Tl2TeCl2Br4 (C2/m)

The starting structure is a calculated one from the Alexandria database (agm004565221).

Method
HSE06: hybrid DFT (our DFT code), gave the structure
r2SCAN: meta-GGA DFT (our DFT code), relaxed for itself
PET-MAD-S 1.6: machine-learned potential, relaxed for itself

Computing times, on virtual CPUs of a shared Intel Xeon server
Method | k-points | One run
HSE06 (our DFT code) | 4×4×4 | 2.6 min on 2 CPUs
HSE06 (VASP) | 2×2×2 | not given
r2SCAN (our DFT code) | 4×4×4 | 1.7 min on 1 CPU
mTASK (VASP) | 4×4×4 | not given
r2SCAN+rVV10 (our DFT code) | 4×4×4 | 67 s on 1 CPU
PET-MAD-S 1.6 | n/a | under 1 s on 1 CPU
One run is the wall time to compute the 9-atom cell from scratch, at fixed geometry with those k-points, plus any analysis of its bands, orbitals and charges, which differs between methods. Semilocal runs correct the energies, forces and stresses of HSE06 (VASP) for a coarse k-mesh, and a single run's time leaves them out.

Spin-orbit coupling is left out of the properties listed below, though the crystal holds Te and Tl. The formation energy's elemental references include the Br2 molecule.

Structure
The crystal is monoclinic (C2/m). Its primitive cell in extended XYZ format, in Å:
9
Lattice="6.4802 -3.8212 -0.0359 6.4802 3.8212 -0.0359 -4.526 0 6.2705" pbc="T T T"
Cl 1.67 0 1.91
Cl 6.765 0 4.289
Br 3.39 -1.914 4.957
Br 5.044 1.914 1.242
Br 5.044 -1.914 1.242
Br 3.39 1.914 4.957
Te 0 0 0
Tl -0.156 0 4.689
Tl 8.59 0 1.51

Properties
Band gap (eV): HSE06 gives 2.88, r2SCAN gives 2.34
Formation energy (eV/atom): HSE06 gives −0.753, r2SCAN gives −0.873, PET-MAD-S 1.6 gives −0.892
Volume per atom (Å³): HSE06 gives 34.37, r2SCAN gives 32.37, PET-MAD-S 1.6 gives 32.23
Harmonic-mean electron mass (m_e): r2SCAN gives 0.536
Harmonic-mean hole mass (m_e): r2SCAN gives 2.59
Highest TO phonon at Γ (cm⁻¹): PET-MAD-S 1.6 gives 256

In HSE06 the gap is indirect; the valence edge is mainly Br p and Te s; the conduction edge is mainly Te p and Br p. mTASK in the program VASP disagrees on the harmonic-mean electron mass, giving 0.896 m_e. PBEsol in our DFT code disagrees on the harmonic-mean hole mass, giving 3.73 m_e.

Stability
At 0 K, PBEsol in our DFT code finds a vibration that is very soft or unstable.